Crystal record: Al3Zn (P63/mmc)

This crystal was derived from Tl (P63/mmc) by replacing Tl by Al, then replacing 25% of the Al by Zn in an ordered pattern.

GPAW relaxed the cell in PBEsol, with GPAW's PBE PAW data sets, plane waves to 500 eV, Gaussian smearing of 0.1 eV. A copy was also relaxed with the machine-learned potential SevenNet-0.

Computing times, on virtual CPUs of a shared server
Method | k-points | One run
PBEsol (GPAW) | 8×8×8 | 13 min on 2 CPUs
r2SCAN (VASP) | 8×8×8 | not given
SevenNet-0 | n/a | under 1 s on 1 CPU
One run is the wall time to compute the 8-atom cell from scratch, at fixed geometry with those k-points, plus any analysis of its bands, orbitals and charges, which differs between methods.

The density of states is a broadened average over interpolated bands, and can be 20% or more from the value at the Fermi level itself.

Property | Method and value
Formation energy (eV/atom) | PBEsol gives 0.065, SevenNet-0 gives 0.019
Volume per atom (Å³) | PBEsol gives 15.99, SevenNet-0 gives 16.33
Bulk modulus (GPa) | SevenNet-0 gives 64
Density of states within 0.4 eV of E_F (states/eV per atom) | PBEsol gives 0.40

It has no band gap in PBEsol.

At 0 K, SevenNet-0 finds no imaginary vibration in a supercell of 64 atoms. In PBEsol it is unstable against its elements.

The crystal is hexagonal (P63/mmc). Its primitive cell in JSON:
{"lattice_angstrom": [[0.0, 0.0, -4.769], [2.7825, -4.8194, 0.0], [-2.7825, -4.8194, 0.0]], "species": ["Al", "Al", "Al", "Al", "Al", "Al", "Zn", "Zn"], "fractional": [[0.75, 0.8342, 0.8329], [0.75, 0.3329, 0.8329], [0.75, 0.3329, 0.3342], [0.25, 0.1658, 0.1671], [0.25, 0.6671, 0.6658], [0.25, 0.6671, 0.1671], [0.75, 0.8333, 0.3333], [0.25, 0.1667, 0.6667]]}